Orthorhombic V2Zn5In from first principles

This crystal was built from VAl3 (I4/mmm) by replacing 83.3% of the Al by Zn in an ordered pattern, then replacing Al by In.

How was it computed?
Our DFT code relaxed the cell in r2SCAN, with our DFT code's soft PAW datasets, plane waves to 500 eV, Gaussian smearing of 0.1 eV. A copy was also relaxed with the hybrid HSE12s (our DFT code).

Computing times, on virtual CPUs of a shared AMD EPYC server
Method | k-points | One run
r2SCAN (our DFT code) | 8×8×7 | 2.1 min on 2 CPUs
r2SCAN (our DFT code, second run) | 8×8×7 | 2.7 min on 1 CPU
v2-sregTM (VASP) | 8×8×7 | not given
HSE12s (our DFT code) | 7×7×6 | 3.3 min on 8 CPUs
PBEsol+DMFT (w2dynamics) | 8×8×6 | not given
One run is the wall time to compute the 8-atom cell from scratch, at fixed geometry with those k-points, plus any analysis of its bands, orbitals and charges, which differs between methods. DMFT's k-points and times are for primitive cells, which can have fewer atoms, and one run covers its bands and all the iterations of its loop.

r2SCAN tends to overstate a metal's moments. HSE12s tends to make a metal's bands too wide and its moments too large, so a GGA is often nearer to measurement. HSE12s is a refit of the screened hybrid HSE06, with more exact exchange of half the range. The density of states is a broadened average over interpolated bands, and can be 20% or more from the value at the Fermi level itself. Bulk V2Zn5In was computed with parallel spins. At its relaxed geometry under PBEsol, the lower of two antiparallel starts ends about 30 meV per magnetic atom higher, and no other order was tried.

What does the calculation predict?
Property | Method and value
Formation energy (eV/atom) | r2SCAN gives 0.062
Spin moment per atom (μB) | r2SCAN gives 0.63, HSE12s gives 0.76
Volume per atom (Å³) | r2SCAN gives 15.58, HSE12s gives 16.70
Density of states at E_F (states/eV per atom) | r2SCAN gives 0.34, HSE12s gives 0.29

It has no band gap in r2SCAN. It has none in HSE12s either. LDA in the program VASP disagrees on the density of states at E_F, giving 0.88 states/eV per atom. PBEsol in our DFT code disagrees on the density of states at E_F, giving 0.60 states/eV per atom. Dynamical mean-field theory (PBEsol+DMFT in w2dynamics; U = 4.9 eV and J = 0.64 eV on V d) describes the paramagnet at 600 K. Such results depend on U and J. The paramagnet is a bad metal, in which d electrons of V scatter too strongly to form quasiparticles, so it has no mass enhancement. It has unscreened d moments of up to 3.1 μB.

What is known of its stability?
At 0 K, r2SCAN finds no imaginary vibration at the zone centre, though PBEsol in our DFT code finds almost no stiffness against one strain. In r2SCAN it is unstable against its elements.

Where are the atoms?
The crystal is orthorhombic (C222). Its primitive cell in extended XYZ format, in Å:
8
Lattice="-1.9252 -1.9252 -4.197 1.9252 1.9252 -4.197 3.8564 -3.8564 0" pbc="T T T"
Zn 1.97 -1.97 0
Zn 3.814 -3.814 -4.197
Zn 1.93 -3.855 -2.098
Zn 1.927 -0.001 -2.098
Zn 3.855 -1.93 -2.098
In 0.001 -1.927 -2.098
V 3.846 -3.846 0
V 1.939 -1.939 -4.197